Relaxed structures from a DFT study of C on O's site in HfZrO4 (Cmmm)

They can include metastable forms and reference structures, such as a clean host or a free molecule. Learned potentials proposed many of the starting structures, and made any amorphous part.

A periodic cell (CHf24O95Zr24, charge +4), relaxed in r2SCAN:
144
Lattice="-13.71 0 0 -6.855 -6.8707 9.7154 -6.855 6.8707 9.7154" pbc="T T T"
O -4.778 -0.007 0.014
Zr -9.962 -0.278 1.749
Zr -3.443 0.019 1.651
O -11.545 -0.073 3.22
O -15.691 0.058 3.188
Hf -6.768 0.036 3.264
O -4.723 -0.001 3.257
O -8.867 0.087 3.342
Hf -13.63 -0.149 3.379
O -17.1 -2.088 4.849
O -10.259 -2.11 4.85
O -13.635 1.296 4.835
Zr -6.85 -3.409 4.851
O -13.677 -1.337 4.913
O -6.835 -1.309 4.85
Zr -17.057 0.032 4.877
Zr -10.293 0.02 4.926
O -6.807 1.338 4.87
O -17.116 2.139 4.866
O -10.32 2.137 4.859
Zr -13.726 3.427 4.856
Hf -17.14 -3.439 6.409
O -15.058 -3.458 6.479
O -12.359 -3.423 6.491
Hf -10.273 -3.392 6.504
O -8.188 -3.445 6.486
O -5.503 -3.423 6.477
O -15.75 0.038 6.483
O -11.608 0.005 6.517
O -8.911 0.024 6.485
Hf -6.822 -0.012 6.461
O -4.73 0.005 6.454
Hf -10.283 3.419 6.534
O -8.199 3.447 6.485
Hf -17.142 3.494 6.451
O -15.057 3.456 6.478
O -12.368 3.451 6.473
O -5.506 3.471 6.461
Hf -13.682 0.042 6.551
O -17.099 -2.078 8.03
O -13.718 -5.557 8.086
O -17.185 -4.751 8.114
O -10.287 -4.753 8.099
Zr -13.706 -3.43 8.098
Zr -6.846 -3.414 8.096
O -10.236 -2.104 8.123
O -13.709 -1.316 8.108
O -6.863 -1.3 8.104
Zr -10.241 0.003 8.118
Zr -17.12 0.052 8.084
O -13.689 1.341 8.125
O -6.811 1.341 8.074
O -17.137 2.137 8.055
O -10.273 2.124 8.124
Zr -6.839 3.414 8.083
Zr -13.703 3.454 8.104
O -17.161 4.825 8.143
O -10.278 4.783 8.101
O -13.742 5.567 8.109
O -6.769 5.56 8.098
O -6.727 -5.567 8.154
Hf -17.134 -3.279 9.587
Hf -7.024 6.769 9.616
O -15.855 -6.803 9.719
Hf -13.68 -6.84 9.719
O -8.935 -6.817 9.716
O -15.088 -3.479 9.732
O -12.366 -3.432 9.718
Hf -10.282 -3.441 9.727
O -19.202 -3.257 9.686
O -18.458 -0.007 9.705
O -15.783 -0.007 9.71
Hf -13.692 0.002 9.739
O -11.606 0.002 9.718
O -8.897 0.036 9.718
Hf -20.532 0.072 9.684
O -19.205 3.443 9.714
Hf -17.132 3.364 9.685
O -15.062 3.43 9.709
O -12.364 3.489 9.73
Hf -10.279 3.465 9.729
O -8.181 3.506 9.71
O -8.168 -3.522 9.76
C -18.612 -5.751 10.874
O -19.868 -5.45 11.088
O -17.666 -4.9 11.214
O -13.691 -5.543 11.34
O -10.306 -4.76 11.337
Zr -13.709 -3.424 11.337
Zr -20.545 -3.206 11.328
O -17.109 -2.171 11.339
O -10.237 -2.104 11.329
O -13.714 -1.318 11.342
O -20.554 -1.234 11.333
Zr -17.123 -0.015 11.328
Zr -10.248 0.017 11.309
O -13.706 1.334 11.337
O -20.532 1.368 11.335
O -17.141 2.082 11.336
O -10.262 2.136 11.33
Zr -20.551 3.45 11.332
Zr -13.721 3.442 11.337
O -17.122 4.679 11.332
O -10.257 4.794 11.332
O -20.492 5.642 11.301
O -13.851 5.586 11.348
O -21.883 -3.498 12.896
O -15.101 -3.493 12.932
Hf -10.282 -3.431 12.94
O -22.619 0.033 12.943
O -15.773 -0.003 12.949
Hf -13.698 0.009 12.942
O -11.619 0.006 12.915
O -12.36 3.486 12.94
Hf -10.274 3.466 12.932
O -19.221 -3.372 12.955
O -12.368 -3.419 12.954
O -18.451 -0.011 12.97
Hf -20.536 0.062 12.98
Hf -17.141 3.356 13.002
O -15.064 3.421 12.963
O -21.889 3.489 12.952
O -19.212 3.465 12.963
Hf -17.163 -3.319 13.071
O -23.962 -2.088 14.545
Zr -10.305 0.012 14.481
O -10.281 2.123 14.54
Zr -13.721 -3.425 14.57
O -17.114 -2.092 14.604
O -20.563 -1.319 14.554
O -13.697 -1.303 14.578
Zr -17.065 0.033 14.567
O -20.527 1.324 14.596
O -13.671 1.336 14.567
O -17.136 2.108 14.612
Zr -20.564 3.392 14.591
O -22.6 0.025 16.127
Hf -20.494 -0.035 16.191
O -18.454 -0.01 16.172
O -15.751 0.024 16.23
Hf -13.658 0.045 16.155
O -11.569 0.014 16.192
Zr -23.807 0.037 17.652
Zr -17.18 0.021 17.781

A periodic cell (CHf24O95Zr24, charge -1, atomic moments summing to 0.5 μB), relaxed in r2SCAN:
144
Lattice="-13.71 0 0 -6.855 -6.8707 9.7154 -6.855 6.8707 9.7154" pbc="T T T"
O -8.868 0.001 0
Hf -6.832 0.001 0
O -4.773 0.001 0
O -2.144 0 0
Hf -0.044 0.001 0
Zr -10.241 0 1.599
Zr -3.427 0 1.623
O -15.792 0 3.248
Hf -13.687 0 3.225
Hf -6.85 0 3.249
O -11.629 0 3.266
O -8.89 0.001 3.325
O -4.767 0.001 3.251
Zr -10.278 0 4.846
Zr -13.705 -3.434 4.855
Zr -6.85 -3.436 4.86
O -10.289 -2.118 4.861
O -3.428 -2.113 4.857
O -13.715 -1.322 4.859
O -6.825 -1.328 4.871
Zr -17.126 0 4.855
O -13.715 1.323 4.859
O -6.825 1.328 4.871
O -10.289 2.119 4.861
O -3.428 2.113 4.857
Zr -13.705 3.434 4.855
Zr -6.85 3.437 4.86
O -5.508 -3.45 6.486
Hf -17.136 -3.434 6.478
O -15.053 -3.433 6.472
O -12.364 -3.431 6.478
Hf -10.283 -3.433 6.476
O -8.203 -3.418 6.472
O -15.788 0 6.484
Hf -13.706 0.001 6.474
O -11.629 0.001 6.487
O -8.931 0 6.49
Hf -6.851 0 6.482
O -4.767 0.001 6.484
Hf -17.136 3.435 6.478
O -15.053 3.434 6.471
O -12.364 3.432 6.478
Hf -10.283 3.434 6.476
O -8.203 3.419 6.472
O -5.508 3.451 6.486
O -13.698 -5.545 8.088
O -6.937 -5.535 8.083
O -17.106 -4.751 8.085
O -10.286 -4.755 8.094
Zr -13.714 -3.438 8.095
Zr -6.863 -3.441 8.097
O -17.141 -2.114 8.101
O -10.286 -2.112 8.098
O -13.71 -1.324 8.097
O -6.849 -1.323 8.1
Zr -17.137 0.001 8.099
Zr -10.28 0 8.095
O -13.711 1.324 8.097
O -6.849 1.324 8.1
O -17.14 2.115 8.102
O -10.286 2.113 8.098
Zr -13.715 3.439 8.095
Zr -6.864 3.442 8.097
O -17.105 4.752 8.084
O -10.286 4.756 8.094
O -13.698 5.546 8.088
O -6.938 5.535 8.082
O -19.221 -3.461 9.716
Hf -17.143 -3.456 9.715
O -15.057 -3.439 9.715
O -12.367 -3.435 9.716
Hf -10.287 -3.439 9.715
O -8.208 -3.42 9.715
O -18.483 0 9.715
O -15.788 0 9.715
Hf -13.709 0 9.715
O -11.629 0.001 9.715
O -8.934 0 9.716
Hf -6.854 0.001 9.715
O -15.057 3.44 9.715
O -12.367 3.435 9.716
Hf -10.287 3.44 9.715
O -8.208 3.421 9.715
O -19.221 3.462 9.715
Hf -17.143 3.458 9.715
C -18.489 6.868 9.716
O -20.647 -5.534 11.348
O -13.698 -5.545 11.343
O -17.107 -4.751 11.346
O -10.286 -4.755 11.337
Zr -20.573 -3.441 11.334
Zr -13.715 -3.438 11.335
O -17.14 -2.114 11.329
O -10.286 -2.113 11.332
O -20.559 -1.323 11.331
O -13.71 -1.324 11.333
Zr -17.137 0.001 11.332
Zr -10.28 0 11.335
O -20.559 1.324 11.331
O -13.711 1.324 11.333
O -17.14 2.115 11.329
O -10.286 2.113 11.332
Zr -20.573 3.442 11.334
Zr -13.715 3.439 11.335
O -17.106 4.752 11.346
O -10.286 4.755 11.337
O -20.648 5.535 11.348
O -13.698 5.546 11.342
O -19.218 -3.45 12.945
O -22.641 0 12.941
Hf -20.56 0 12.949
O -18.477 0.001 12.946
O -15.788 0 12.947
O -11.629 0 12.943
O -19.218 3.451 12.945
O -21.913 -3.418 12.959
Hf -17.136 -3.434 12.953
O -15.053 -3.433 12.959
O -12.364 -3.431 12.953
Hf -10.283 -3.433 12.955
Hf -13.706 0 12.957
O -21.913 3.419 12.959
Hf -17.136 3.435 12.953
O -15.053 3.435 12.959
O -12.364 3.431 12.953
Hf -10.283 3.434 12.955
O -17.138 -2.113 14.574
O -10.289 -2.118 14.57
O -20.535 -1.328 14.56
O -13.715 -1.323 14.572
Zr -23.988 0 14.585
Zr -17.126 0 14.576
O -20.536 1.329 14.56
O -13.716 1.323 14.572
O -17.138 2.114 14.574
O -10.289 2.119 14.57
O -22.6 -0.001 16.106
Hf -20.56 0 16.181
O -18.477 0 16.18
O -15.792 0.001 16.183
Hf -13.687 0 16.205
O -11.63 0.001 16.165
Zr -23.951 0.001 17.832
Zr -17.138 0 17.808

A periodic cell (CHf24O95Zr24, charge +1, atomic moments summing to 0.7 μB), relaxed in r2SCAN:
144
Lattice="-13.71 0 0 -6.855 -6.8707 9.7154 -6.855 6.8707 9.7154" pbc="T T T"
O -4.731 0.018 0.029
Zr -3.345 -0.017 1.638
Zr -9.965 0.254 1.653
Hf -13.617 0.001 3.226
O -11.542 0.033 3.201
O -4.727 -0.017 3.231
O -8.864 -0.125 3.349
O -15.741 0.013 3.258
Hf -6.777 -0.025 3.263
O -10.287 2.117 4.833
O -3.43 2.105 4.837
Zr -13.73 -3.427 4.863
Zr -6.865 -3.435 4.865
O -17.132 -2.123 4.865
O -10.311 -2.137 4.887
O -13.672 -1.318 4.86
O -6.804 -1.339 4.88
Zr -17.097 -0.007 4.859
Zr -10.308 -0.008 4.868
O -13.668 1.321 4.856
O -6.835 1.312 4.857
Zr -13.709 3.43 4.86
Zr -6.856 3.424 4.854
O -8.225 3.397 6.449
Hf -17.151 3.451 6.427
Hf -17.146 -3.454 6.469
O -8.204 -3.455 6.503
O -15.062 -3.446 6.487
O -12.363 -3.429 6.483
O -5.514 -3.447 6.469
O -15.776 0.01 6.484
Hf -13.7 0.009 6.48
O -11.62 -0.001 6.502
O -8.933 -0.017 6.486
Hf -6.85 -0.009 6.485
O -4.76 0.011 6.473
O -15.062 3.425 6.462
O -12.376 3.43 6.491
Hf -10.299 3.393 6.495
O -5.524 3.434 6.474
Hf -10.288 -3.404 6.563
O -17.102 4.758 8.019
O -6.931 5.518 8.047
O -13.657 -5.537 8.09
O -10.285 -4.764 8.119
O -17.197 -4.747 8.138
Zr -6.834 -3.452 8.107
Zr -13.701 -3.43 8.101
O -17.137 -2.087 8.067
O -10.286 -2.111 8.136
O -13.706 -1.315 8.103
O -6.831 -1.34 8.105
Zr -17.142 0.01 8.084
Zr -10.264 0.009 8.111
O -13.718 1.336 8.104
O -6.881 1.3 8.095
O -17.156 2.123 8.054
O -10.287 2.108 8.113
Zr -13.741 3.448 8.097
Zr -6.901 3.412 8.082
O -10.292 4.747 8.09
O -13.687 5.557 8.101
O -6.715 -5.59 8.155
Hf -17.191 3.409 9.605
Hf -13.639 -6.857 9.709
O -15.709 -6.779 9.655
O -12.366 -3.453 9.735
Hf -10.28 -3.452 9.749
O -8.195 -3.459 9.711
O -19.209 -3.393 9.729
O -15.064 -3.414 9.708
Hf -17.141 -3.329 9.698
Hf -20.562 -0.013 9.723
O -18.473 0.045 9.721
O -15.797 0.048 9.717
Hf -13.705 0.01 9.717
O -11.627 0.006 9.724
O -8.93 -0.005 9.729
O -19.267 3.336 9.676
O -12.391 3.439 9.719
Hf -10.306 3.442 9.729
O -8.226 3.434 9.723
O -15.109 3.491 9.735
Hf -20.563 6.785 9.716
O -8.917 6.811 9.706
C -18.351 6.23 10.01
O -17.663 5.212 10.692
O -20.515 -5.572 11.299
O -10.26 -4.774 11.34
O -17.124 -4.647 11.325
Zr -20.567 -3.453 11.336
Zr -13.723 -3.425 11.338
O -10.28 -2.116 11.339
O -17.136 -2.031 11.346
O -20.554 -1.332 11.343
O -13.723 -1.315 11.338
Zr -10.283 0.001 11.341
Zr -17.131 0.072 11.336
O -20.569 1.31 11.345
O -13.727 1.334 11.341
O -10.297 2.11 11.337
O -17.14 2.263 11.34
Zr -20.581 3.414 11.326
Zr -13.732 3.442 11.334
O -10.286 4.75 11.349
O -13.706 5.555 11.327
O -13.787 -5.557 11.368
O -20.63 5.514 11.383
O -12.368 -3.447 12.943
Hf -10.281 -3.447 12.944
O -15.114 3.509 12.944
O -21.906 -3.449 12.953
O -19.214 -3.423 12.951
Hf -17.147 -3.36 12.976
O -15.071 -3.416 12.958
O -22.641 0.002 12.959
Hf -20.564 -0.007 12.959
Hf -13.704 0.004 12.957
O -11.628 0.006 12.961
O -18.469 0.057 12.964
O -15.797 0.052 12.962
O -21.918 3.405 12.963
O -12.387 3.431 12.957
Hf -10.293 3.425 12.957
O -19.208 3.46 12.95
Hf -17.169 3.308 13.13
O -10.283 -2.11 14.546
O -17.145 -2.107 14.604
O -20.552 -1.323 14.58
O -13.717 -1.322 14.574
Zr -23.984 -0.002 14.572
Zr -17.129 -0.047 14.592
O -20.556 1.327 14.577
O -13.722 1.329 14.571
O -17.141 2.094 14.637
O -10.289 2.106 14.579
O -22.641 0.006 16.214
Hf -20.555 0.009 16.194
O -18.472 -0.008 16.196
O -15.784 0.035 16.201
Hf -13.697 -0.007 16.192
O -11.621 -0.006 16.182
Zr -23.992 0.014 17.806
Zr -17.132 -0.015 17.816

A periodic cell (CHf24O95Zr24, charge +3, atomic moments summing to 0.7 μB), relaxed in r2SCAN:
144
Lattice="-13.71 0 0 -6.855 -6.8707 9.7154 -6.855 6.8707 9.7154" pbc="T T T"
Zr -3.441 -0.012 1.645
Zr -10.078 0.212 1.748
O -15.705 -0.064 3.183
O -8.883 -0.08 3.315
Hf -6.783 -0.024 3.255
O -4.727 -0.005 3.254
Hf -13.621 0.104 3.334
O -11.56 0.1 3.305
O -13.658 -1.306 4.848
O -17.102 2.091 4.837
Zr -6.853 3.417 4.847
Zr -13.734 -3.427 4.861
O -17.117 -2.136 4.868
O -10.307 -2.119 4.869
O -6.821 -1.333 4.869
Zr -17.059 -0.027 4.864
Zr -10.269 0.001 4.926
O -13.69 1.33 4.886
O -6.841 1.313 4.851
O -10.249 2.127 4.855
O -4.732 -0.002 6.449
Hf -17.143 3.428 6.42
Hf -17.145 -3.483 6.461
O -15.06 -3.455 6.484
O -8.2 -3.455 6.488
O -5.509 -3.463 6.455
O -12.367 -3.448 6.472
Hf -10.284 -3.416 6.521
O -15.754 -0.021 6.481
Hf -13.682 -0.022 6.527
O -11.606 0.008 6.514
O -8.906 -0.013 6.508
Hf -6.821 0.008 6.466
O -15.058 3.446 6.473
O -12.363 3.432 6.49
Hf -10.278 3.411 6.496
O -8.199 3.441 6.47
O -5.51 3.422 6.471
O -17.117 2.09 8.042
O -13.728 -5.558 8.102
O -6.74 -5.57 8.118
O -17.175 -4.81 8.141
O -10.273 -4.773 8.102
Zr -13.701 -3.442 8.103
Zr -6.834 -3.419 8.086
O -17.136 -2.129 8.063
O -10.274 -2.117 8.112
O -13.695 -1.33 8.112
O -6.809 -1.34 8.081
Zr -17.122 -0.032 8.082
Zr -10.25 0.004 8.124
O -13.711 1.326 8.105
O -6.864 1.303 8.1
O -10.248 2.115 8.115
Zr -13.717 3.437 8.097
Zr -6.867 3.415 8.085
O -17.16 4.752 8.081
O -10.282 4.761 8.098
O -13.723 5.561 8.089
O -6.798 5.552 8.107
Hf -17.152 3.331 9.611
O -11.626 -6.863 9.718
O -12.359 -3.466 9.721
O -8.183 -3.482 9.704
O -19.207 -3.428 9.715
Hf -17.131 -3.37 9.695
O -15.059 -3.434 9.711
Hf -10.278 -3.447 9.725
Hf -20.538 -0.054 9.692
O -18.462 0.013 9.706
O -15.786 0.014 9.71
Hf -13.696 0.003 9.729
O -11.613 0.004 9.721
O -8.902 -0.021 9.722
O -19.228 3.277 9.673
O -12.37 3.438 9.711
Hf -10.288 3.441 9.725
O -15.09 3.484 9.731
O -15.853 6.847 9.726
O -8.915 6.808 9.726
Hf -13.69 6.861 9.721
O -8.183 3.515 9.755
C -18.668 5.789 10.687
O -17.646 4.925 11.113
O -19.938 5.502 11.203
O -20.51 -5.61 11.3
O -13.775 -5.569 11.347
O -10.26 -4.782 11.328
O -17.149 -4.695 11.328
Zr -20.555 -3.447 11.33
Zr -13.71 -3.439 11.333
O -17.135 -2.076 11.336
O -10.264 -2.125 11.329
O -20.54 -1.354 11.335
O -13.706 -1.327 11.332
Zr -17.126 0.026 11.327
Zr -10.255 -0.008 11.312
O -20.552 1.263 11.334
O -13.715 1.328 11.337
O -10.252 2.109 11.332
O -17.116 2.183 11.339
Zr -20.542 3.26 11.324
Zr -13.709 3.434 11.332
O -10.312 4.76 11.336
O -13.696 5.551 11.333
O -12.358 -3.462 12.945
Hf -10.275 -3.452 12.932
O -22.626 -0.021 12.948
O -15.779 0.011 12.95
Hf -13.701 -0.003 12.937
O -11.619 -0.001 12.926
Hf -10.286 3.435 12.944
O -21.891 3.502 12.902
O -15.1 3.507 12.924
O -21.893 -3.466 12.951
O -19.213 -3.451 12.961
Hf -17.138 -3.365 12.988
O -15.062 -3.425 12.951
Hf -20.544 -0.049 12.972
O -18.458 0.018 12.966
O -19.225 3.38 12.966
Hf -17.173 3.366 13.049
O -12.371 3.427 12.954
O -10.278 -2.121 14.547
Zr -10.304 -0.011 14.503
Zr -20.563 -3.407 14.585
O -17.138 -2.096 14.599
O -20.535 -1.324 14.59
O -13.683 -1.327 14.565
Zr -17.083 -0.017 14.567
O -20.57 1.32 14.559
O -13.702 1.314 14.568
O -23.968 2.094 14.551
O -17.121 2.115 14.579
Zr -13.727 3.433 14.566
O -22.61 -0.011 16.149
Hf -20.501 0.026 16.191
O -18.456 0.015 16.183
O -15.757 0.006 16.216
Hf -13.666 -0.031 16.156
O -11.581 -0.012 16.193
Zr -23.828 -0.037 17.678
Zr -17.159 -0.012 17.79
Hf -13.827 0.053 19.351

A periodic cell (CHf24O95Zr24, charge -2), relaxed in r2SCAN:
144
Lattice="-13.71 0 0 -6.855 -6.8707 9.7154 -6.855 6.8707 9.7154" pbc="T T T"
Zr -10.323 0.014 1.55
Zr -3.411 0.002 1.613
Hf -13.703 0.001 3.227
Hf -6.866 0.007 3.245
O -4.772 -0.001 3.242
O -15.801 0.02 3.256
O -11.649 0 3.275
O -8.892 0.015 3.326
Zr -10.274 0 4.824
Zr -3.437 0.002 4.849
O -3.437 2.11 4.836
Zr -13.7 -3.428 4.855
Zr -6.842 -3.433 4.86
O -10.289 -2.119 4.863
O -3.432 -2.104 4.851
O -13.727 -1.319 4.865
O -6.83 -1.323 4.871
O -13.713 1.33 4.857
O -6.824 1.336 4.87
O -10.3 2.126 4.854
Hf -17.134 -3.417 6.489
O -15.05 -3.421 6.469
O -12.364 -3.423 6.481
Hf -10.282 -3.425 6.474
O -8.202 -3.418 6.474
O -5.508 -3.431 6.488
O -15.795 0.027 6.482
Hf -13.71 0.012 6.471
O -11.636 0.007 6.487
O -8.934 0.007 6.488
Hf -6.858 0.007 6.482
O -4.776 0.021 6.488
Hf -17.135 3.409 6.481
O -15.049 3.399 6.452
O -12.371 3.441 6.485
Hf -10.294 3.431 6.469
O -8.212 3.411 6.46
O -5.514 3.455 6.49
O -17.005 4.75 7.998
O -13.69 -5.535 8.087
O -6.902 -5.532 8.084
O -17.109 -4.714 8.076
O -10.285 -4.749 8.098
Zr -13.717 -3.431 8.094
Zr -6.862 -3.441 8.096
O -17.139 -2.085 8.101
O -10.287 -2.107 8.1
O -13.714 -1.315 8.095
O -6.856 -1.319 8.099
Zr -17.141 0.047 8.101
Zr -10.289 0.005 8.086
O -13.717 1.331 8.102
O -6.86 1.33 8.1
O -17.161 2.148 8.136
O -10.295 2.116 8.098
Zr -13.745 3.447 8.097
Zr -6.886 3.457 8.093
O -10.29 4.755 8.092
O -6.989 5.531 8.056
O -13.706 5.552 8.09
Hf -13.708 -6.86 9.715
O -11.626 -6.863 9.715
O -15.728 -6.819 9.715
O -19.225 -3.437 9.716
Hf -17.146 -3.441 9.715
O -15.055 -3.424 9.715
O -12.368 -3.423 9.716
Hf -10.288 -3.436 9.715
O -8.208 -3.417 9.715
O -18.491 0.006 9.715
O -15.79 0.011 9.715
Hf -13.713 0.006 9.715
O -11.633 0.005 9.715
O -8.943 0.005 9.715
Hf -6.861 0.008 9.715
O -12.384 3.435 9.716
Hf -10.306 3.445 9.715
O -8.224 3.412 9.715
O -19.241 3.487 9.716
O -15.074 3.466 9.715
Hf -17.183 3.637 9.715
C -18.468 6.648 9.715
Hf -20.511 6.866 9.715
O -8.982 6.862 9.715
O -20.611 -5.532 11.347
O -13.69 -5.535 11.343
O -10.285 -4.749 11.333
Zr -20.573 -3.441 11.335
Zr -13.718 -3.431 11.336
O -17.139 -2.085 11.33
O -10.287 -2.107 11.331
O -20.566 -1.319 11.332
O -13.714 -1.315 11.336
Zr -17.14 0.047 11.33
Zr -10.289 0.005 11.345
O -20.57 1.33 11.331
O -13.716 1.331 11.329
O -17.16 2.148 11.294
O -10.294 2.116 11.332
Zr -13.745 3.447 11.334
Zr -20.597 3.456 11.338
O -10.29 4.755 11.339
O -13.706 5.552 11.341
O -17.109 -4.714 11.355
O -17.005 4.75 11.433
O -20.699 5.531 11.375
O -19.218 -3.431 12.943
Hf -17.134 -3.417 12.941
O -12.364 -3.423 12.95
O -22.644 0.008 12.943
Hf -20.568 0.007 12.948
O -18.486 0.021 12.943
O -15.795 0.027 12.949
O -11.636 0.007 12.944
Hf -17.135 3.409 12.95
O -12.371 3.441 12.946
O -19.223 3.455 12.941
O -21.912 -3.418 12.957
O -15.051 -3.421 12.962
Hf -10.282 -3.425 12.956
Hf -13.71 0.012 12.96
O -21.922 3.411 12.97
O -15.049 3.399 12.979
Hf -10.294 3.431 12.961
Zr -20.552 -3.433 14.571
Zr -13.7 -3.428 14.576
O -17.142 -2.104 14.58
O -10.289 -2.119 14.568
O -20.54 -1.323 14.559
O -13.727 -1.319 14.566
Zr -23.984 -0.001 14.606
Zr -17.147 0.002 14.582
O -20.534 1.335 14.561
O -13.714 1.331 14.573
O -17.147 2.111 14.594
O -10.3 2.126 14.576
O -22.602 0.015 16.105
Hf -20.576 0.007 16.186
O -18.482 -0.001 16.188
O -15.801 0.019 16.175
Hf -13.703 0.002 16.204
O -11.649 0 16.156
Zr -17.121 0.002 17.818
Zr -24.033 0.013 17.881

A periodic cell (CHf24O95Zr24, charge +4), relaxed in r2SCAN:
144
Lattice="-13.71 0 0 -6.855 -6.8707 9.7154 -6.855 6.8707 9.7154" pbc="T T T"
Zr -3.457 0.008 1.633
Zr -10.086 0.026 1.784
O -15.783 -0.034 3.222
Hf -13.688 -0.022 3.237
O -11.589 0.037 3.212
O -4.758 0.013 3.244
O -8.904 -0.006 3.327
Hf -6.794 -0.014 3.254
O -3.463 -2.092 4.813
O -3.431 2.116 4.836
O -10.335 -2.095 4.862
O -13.719 -1.337 4.858
O -6.826 -1.334 4.858
Zr -17.1 0.048 4.857
Zr -10.345 0.001 4.942
O -13.705 1.307 4.853
O -6.849 1.319 4.864
O -10.297 2.114 4.89
Zr -13.685 3.425 4.904
Zr -6.898 3.433 4.876
Hf -17.208 -3.293 6.337
O -12.41 -3.449 6.45
O -8.255 -3.402 6.397
Hf -17.16 3.38 6.442
O -15.146 -3.495 6.516
O -5.546 -3.462 6.504
Hf -10.356 -3.433 6.462
O -15.806 -0.045 6.484
Hf -13.731 -0.011 6.483
O -11.65 -0.005 6.516
O -8.939 -0.013 6.48
Hf -6.851 0.005 6.469
O -4.761 -0.032 6.468
O -15.077 3.431 6.47
O -12.371 3.445 6.503
O -5.517 3.428 6.474
Hf -10.284 3.456 6.502
O -8.206 3.482 6.501
O -6.96 -5.51 8.037
Zr -7.059 -3.388 7.97
O -13.744 -5.556 8.085
O -10.275 -4.753 8.079
Zr -13.689 -3.44 8.07
O -17.189 -2.211 8.126
O -10.276 -2.122 8.09
O -13.726 -1.344 8.092
O -6.83 -1.341 8.114
Zr -17.154 -0.003 8.101
Zr -10.273 0.003 8.114
O -13.746 1.314 8.097
O -6.852 1.326 8.088
O -17.139 2.088 8.095
O -10.281 2.117 8.096
Zr -13.738 3.423 8.102
Zr -6.846 3.442 8.105
O -17.185 4.721 8.102
O -10.3 4.779 8.101
O -13.802 5.56 8.084
O -6.722 5.6 8.164
O -17.661 -5.05 8.521
C -18.727 -5.192 9.293
Hf -13.708 -6.867 9.711
O -11.656 -6.862 9.706
O -15.889 -6.849 9.693
O -8.965 -6.846 9.709
Hf -7.002 -6.801 9.712
O -19.144 -3.96 9.662
O -15.04 -3.468 9.71
O -12.366 -3.459 9.709
Hf -10.304 -3.442 9.706
O -8.184 -3.431 9.715
O -15.815 -0.069 9.721
Hf -20.561 0.024 9.716
O -18.482 -0.005 9.716
Hf -13.717 -0.016 9.71
O -11.632 -0.01 9.71
O -8.929 -0.01 9.713
O -19.219 3.391 9.715
Hf -17.156 3.394 9.738
O -15.087 3.436 9.708
Hf -10.295 3.449 9.693
O -12.386 3.451 9.705
O -8.205 3.472 9.709
Hf -16.964 -3.261 9.851
O -13.756 -5.56 11.34
O -17.097 -4.746 11.339
O -10.276 -4.749 11.343
O -10.283 -2.115 11.322
O -20.526 -1.359 11.301
O -13.716 -1.343 11.329
Zr -10.271 -0.005 11.308
Zr -17.161 0.066 11.345
O -20.57 1.322 11.338
O -13.739 1.317 11.32
O -10.287 2.11 11.304
Zr -20.561 3.442 11.319
Zr -13.741 3.431 11.309
O -17.186 4.816 11.293
O -10.304 4.769 11.317
O -20.454 5.591 11.253
O -13.765 5.558 11.329
O -20.642 -5.542 11.365
Zr -20.696 -3.449 11.433
Zr -13.666 -3.446 11.368
O -17.194 -2.086 11.385
O -17.148 2.138 11.356
O -19.245 -3.464 12.936
O -15.072 -3.43 12.948
Hf -10.32 -3.396 12.943
O -22.656 -0.007 12.95
Hf -20.562 -0.018 12.947
O -15.796 0 12.941
Hf -13.731 -0.007 12.933
O -11.643 0.008 12.911
O -12.375 3.439 12.916
Hf -10.296 3.412 12.875
O -21.936 3.464 12.922
O -15.082 3.454 12.946
Hf -17.164 -3.457 13.02
O -21.936 -3.421 12.99
O -12.374 -3.449 12.972
O -18.481 0.009 12.962
O -19.252 3.449 12.965
Hf -17.172 3.478 12.973
Zr -10.355 0.019 14.494
Zr -20.636 3.419 14.55
Zr -13.698 3.424 14.506
O -17.157 -2.109 14.581
O -10.314 -2.101 14.589
O -20.543 -1.333 14.57
O -13.684 -1.322 14.568
Zr -17.103 0.009 14.556
O -20.572 1.315 14.553
O -13.689 1.313 14.569
O -17.152 2.128 14.556
O -10.325 2.144 14.57
O -22.611 0.027 16.105
Hf -20.498 0 16.166
O -18.468 0.019 16.18
O -15.774 -0.03 16.2
Hf -13.688 -0.018 16.177
O -11.574 0.026 16.236
Zr -23.766 -0.205 17.64
Zr -17.16 0.01 17.786
